Relaxed structures: Ga5N2P2Sb

In Ga5N2P2Sb, every Ga atom was replaced by B, Al or In. Each began in the structure of Ga5N2P2Sb, and the atoms and the lattice relaxed within its symmetry.

Ga5N2P2Sb (R3m), relaxed in PBEsol (VASP):
{"group": "R3m", "cell": {"a": 3.639, "c": 46.75}, "sites": [["Ga", "3a", 0, 0, 0.0017], ["Ga", "3a", 0, 0, 0.1965], ["Ga", "3a", 0, 0, 0.387], ["Ga", "3a", 0, 0, 0.5992], ["Ga", "3a", 0, 0, 0.8119], ["N", "3a", 0, 0, 0.1542], ["N", "3a", 0, 0, 0.3462], ["P", "3a", 0, 0, 0.5492], ["P", "3a", 0, 0, 0.9514], ["Sb", "3a", 0, 0, 0.7527]]}

B5N2P2Sb (R3m), unstable to distortion according to a learned potential, relaxed in PBEsol (VASP):
{"group": "R3m", "cell": {"a": 3.041, "c": 38.808}, "sites": [["B", "3a", 0, 0, 0.1885], ["B", "3a", 0, 0, 0.4005], ["B", "3a", 0, 0, 0.6141], ["B", "3a", 0, 0, 0.8028], ["B", "3a", 0, 0, 0.9992], ["N", "3a", 0, 0, 0.6531], ["N", "3a", 0, 0, 0.8438], ["P", "3a", 0, 0, 0.0493], ["P", "3a", 0, 0, 0.4506], ["Sb", "3a", 0, 0, 0.2482]]}

Al5N2P2Sb (R3m), relaxed in PBEsol (VASP):
{"group": "R3m", "cell": {"a": 3.551, "c": 47.058}, "sites": [["Al", "3a", 0, 0, 0.1881], ["Al", "3a", 0, 0, 0.401], ["Al", "3a", 0, 0, 0.6144], ["Al", "3a", 0, 0, 0.8052], ["Al", "3a", 0, 0, 0.9972], ["N", "3a", 0, 0, 0.6539], ["N", "3a", 0, 0, 0.8461], ["P", "3a", 0, 0, 0.047], ["P", "3a", 0, 0, 0.451], ["Sb", "3a", 0, 0, 0.2462]]}

In5N2P2Sb (R3m), relaxed in PBEsol (VASP):
{"group": "R3m", "cell": {"a": 3.94, "c": 50.484}, "sites": [["In", "3a", 0, 0, 0.1899], ["In", "3a", 0, 0, 0.4009], ["In", "3a", 0, 0, 0.6111], ["In", "3a", 0, 0, 0.8038], ["In", "3a", 0, 0, 0.9977], ["N", "3a", 0, 0, 0.6533], ["N", "3a", 0, 0, 0.8471], ["P", "3a", 0, 0, 0.048], ["P", "3a", 0, 0, 0.4509], ["Sb", "3a", 0, 0, 0.2473]]}

Al5N2P2Sb (R3m), held on the lattice of Ga5N2P2Sb, relaxed in r2SCAN (VASP):
{"group": "R3m", "cell": {"a": 3.673, "c": 46.383}, "sites": [["Al", "3a", 0, 0, 0.0033], ["Al", "3a", 0, 0, 0.195], ["Al", "3a", 0, 0, 0.3877], ["Al", "3a", 0, 0, 0.5995], ["Al", "3a", 0, 0, 0.8105], ["N", "3a", 0, 0, 0.1538], ["N", "3a", 0, 0, 0.3474], ["P", "3a", 0, 0, 0.5484], ["P", "3a", 0, 0, 0.9524], ["Sb", "3a", 0, 0, 0.7522]]}

Al5N2P2Sb (R3m), held on the lattice of Ga5N2P2Sb, relaxed in PBEsol (VASP):
{"group": "R3m", "cell": {"a": 3.638, "c": 46.75}, "sites": [["Al", "3a", 0, 0, 0.003], ["Al", "3a", 0, 0, 0.195], ["Al", "3a", 0, 0, 0.3863], ["Al", "3a", 0, 0, 0.5993], ["Al", "3a", 0, 0, 0.8119], ["N", "3a", 0, 0, 0.1538], ["N", "3a", 0, 0, 0.3464], ["P", "3a", 0, 0, 0.5486], ["P", "3a", 0, 0, 0.9525], ["Sb", "3a", 0, 0, 0.7531]]}
